Relaxed structures: Ba2Au2Sn

Films of Ba2Au2Sn with (100) faces were cut to different thicknesses. Each has the bulk's composition, and bare surfaces. Indices refer to the conventional cell of the ordered crystal (Immm). The in-plane lattice was held at the bulk's, and all atoms relaxed.

Ba2Au2Sn (Immm), relaxed in r2SCAN+D3(BJ) (our DFT code):
{"group": "Immm", "cell": {"a": 4.816, "b": 6.501, "c": 9.534}, "sites": [["Au", "4g", 0, 0.2793, 0], ["Ba", "4i", 0, 0, 0.296], ["Sn", "2b", 0, 0.5, 0.5]]}

Ba2Au2Sn (Immm), relaxed in LDA (SIESTA):
{"group": "Immm", "cell": {"a": 4.749, "b": 6.287, "c": 9.471}, "sites": [["Au", "4g", 0, 0.2748, 0], ["Ba", "4i", 0, 0, 0.2978], ["Sn", "2b", 0, 0.5, 0.5]]}

The (100) surface of Ba2Au2Sn (Immm), 4.8 Å film, relaxed in r2SCAN (our DFT code):
10
Lattice="6.5633 0 0 0 9.6029 0 0 0 15.3818" pbc="T T F"
Ba 3.282 2.233 6.286
Ba 3.282 7.37 6.286
Sn 0 0 6.417
Au 1.329 4.801 7.057
Au 5.235 4.801 7.057
Au 1.953 0 8.325
Au 4.61 0 8.325
Sn 3.282 4.801 8.965
Ba 0 2.568 9.096
Ba 0 7.034 9.096

The (100) surface of Ba2Au2Sn (Immm), 4.8 Å film, relaxed in PBEsol (our DFT code):
10
Lattice="6.4149 0 0 0 9.5157 0 0 0 15.3818" pbc="T T F"
Ba 3.207 2.194 6.306
Ba 3.207 7.322 6.306
Sn 0 0 6.392
Au 1.319 4.758 7.033
Au 5.096 4.758 7.033
Au 1.888 0 8.349
Au 4.527 0 8.349
Sn 3.207 4.758 8.989
Ba 0 2.564 9.076
Ba 0 6.952 9.076

The (100) surface of Ba2Au2Sn (Immm), 4.8 Å film, relaxed in r2SCAN+D3(BJ) (our DFT code):
10
Lattice="6.501 0 0 0 9.5327 0 0 0 15.3818" pbc="T T F"
Ba 3.251 2.217 6.257
Ba 3.251 7.316 6.257
Sn 0 0 6.383
Au 1.326 4.766 7.06
Au 5.175 4.766 7.06
Au 1.925 0 8.322
Au 4.576 0 8.322
Sn 3.251 4.766 8.999
Ba 0 2.549 9.124
Ba 0 6.984 9.124

The (100) surface of Ba2Au2Sn (Immm), 4.8 Å film, relaxed in LDA (SIESTA):
10
Lattice="6.2866 0 0 0 9.4695 0 0 0 15.3818" pbc="T T F"
Ba 3.143 2.14 6.334
Ba 3.143 7.33 6.334
Sn 0 0 6.385
Au 1.314 4.735 6.941
Au 4.972 4.735 6.941
Au 1.829 0 8.441
Au 4.458 0 8.441
Ba 0 2.595 9.048
Sn 3.143 4.735 8.996
Ba 0 6.875 9.048

The (100) surface of Ba2Au2Sn (Immm), 7.1 Å film, relaxed in r2SCAN (our DFT code):
15
Lattice="6.5633 0 0 0 9.6029 0 0 0 17.7636" pbc="T T F"
Ba 3.282 2.079 6.418
Ba 3.282 7.524 6.418
Au 1.371 4.801 6.635
Au 5.192 4.801 6.635
Sn 0 0 6.709
Au 1.906 0 8.882
Au 4.657 0 8.882
Ba 0 2.805 8.882
Sn 3.282 4.801 8.882
Ba 0 6.798 8.882
Sn 0 0 11.055
Au 1.371 4.801 11.129
Au 5.192 4.801 11.129
Ba 3.282 2.079 11.346
Ba 3.282 7.524 11.346

The (100) surface of Ba2Au2Sn (Immm), 7.1 Å film, relaxed in PBEsol (our DFT code):
15
Lattice="6.4149 0 0 0 9.5157 0 0 0 17.7636" pbc="T T F"
Ba 3.207 2.068 6.444
Ba 3.207 7.448 6.444
Sn 0 0 6.734
Au 1.357 4.758 6.653
Au 5.058 4.758 6.653
Au 1.85 0 8.882
Au 4.565 0 8.882
Ba 0 2.8 8.882
Sn 3.207 4.758 8.882
Ba 0 6.716 8.882
Sn 0 0 11.03
Au 1.357 4.758 11.11
Au 5.058 4.758 11.11
Ba 3.207 2.068 11.32
Ba 3.207 7.448 11.32

The (100) surface of Ba2Au2Sn (Immm), 7.1 Å film, relaxed in r2SCAN+D3(BJ) (our DFT code):
15
Lattice="6.501 0 0 0 9.5327 0 0 0 17.7636" pbc="T T F"
Ba 3.251 2.06 6.396
Ba 3.251 7.473 6.396
Au 1.366 4.766 6.629
Au 5.135 4.766 6.629
Sn 0 0 6.689
Au 1.879 0 8.882
Au 4.622 0 8.882
Ba 0 2.782 8.882
Sn 3.251 4.766 8.882
Ba 0 6.751 8.882
Sn 0 0 11.075
Au 1.366 4.766 11.135
Au 5.135 4.766 11.135
Ba 3.251 2.06 11.368
Ba 3.251 7.473 11.368

The (100) surface of Ba2Au2Sn (Immm), 7.1 Å film, relaxed in LDA (SIESTA):
15
Lattice="6.2866 0 0 0 9.4695 0 0 0 17.7636" pbc="T T F"
Ba 3.143 2.022 6.476
Ba 3.143 7.447 6.476
Sn 0 0 6.65
Au 1.359 4.735 6.635
Au 4.927 4.735 6.635
Au 1.786 0 8.882
Au 4.5 0 8.882
Ba 0 2.769 8.882
Sn 3.143 4.735 8.882
Ba 0 6.7 8.882
Sn 0 0 11.114
Au 1.359 4.735 11.128
Au 4.927 4.735 11.128
Ba 3.143 2.022 11.288
Ba 3.143 7.447 11.288

The (100) surface of Ba2Au2Sn (Immm), 9.5 Å film, relaxed in r2SCAN+D3(BJ) (our DFT code):
20
Lattice="6.501 0 0 0 9.5327 0 0 0 20.1454" pbc="T T F"
Ba 3.251 2.075 6.321
Ba 3.251 7.457 6.321
Sn 0 0 6.489
Au 1.35 4.766 6.705
Au 5.151 4.766 6.705
Au 1.856 0 8.621
Au 4.645 0 8.621
Sn 3.251 4.766 8.85
Ba 0 2.781 8.971
Ba 0 6.751 8.971
Ba 3.251 1.985 11.175
Ba 3.251 7.548 11.175
Sn 0 0 11.296
Au 1.395 4.766 11.525
Au 5.106 4.766 11.525
Au 1.9 0 13.44
Au 4.601 0 13.44
Sn 3.251 4.766 13.656
Ba 0 2.691 13.824
Ba 0 6.842 13.824

The (100) surface of Ba2Au2Sn (Immm), 9.5 Å film, relaxed in LDA (SIESTA):
20
Lattice="6.2866 0 0 0 9.4695 0 0 0 20.1454" pbc="T T F"
Sn 0 0 6.527
Ba 3.143 2.025 6.474
Ba 3.143 7.445 6.474
Au 1.354 4.735 6.714
Au 4.933 4.735 6.714
Au 1.749 0 8.758
Au 4.538 0 8.758
Sn 3.143 4.735 8.934
Ba 0 2.789 8.957
Ba 0 6.68 8.957
Sn 0 0 11.211
Ba 3.143 1.945 11.189
Ba 3.143 7.524 11.189
Au 1.395 4.735 11.388
Au 4.892 4.735 11.388
Au 1.789 0 13.431
Au 4.497 0 13.431
Sn 3.143 4.735 13.618
Ba 0 2.71 13.671
Ba 0 6.759 13.671
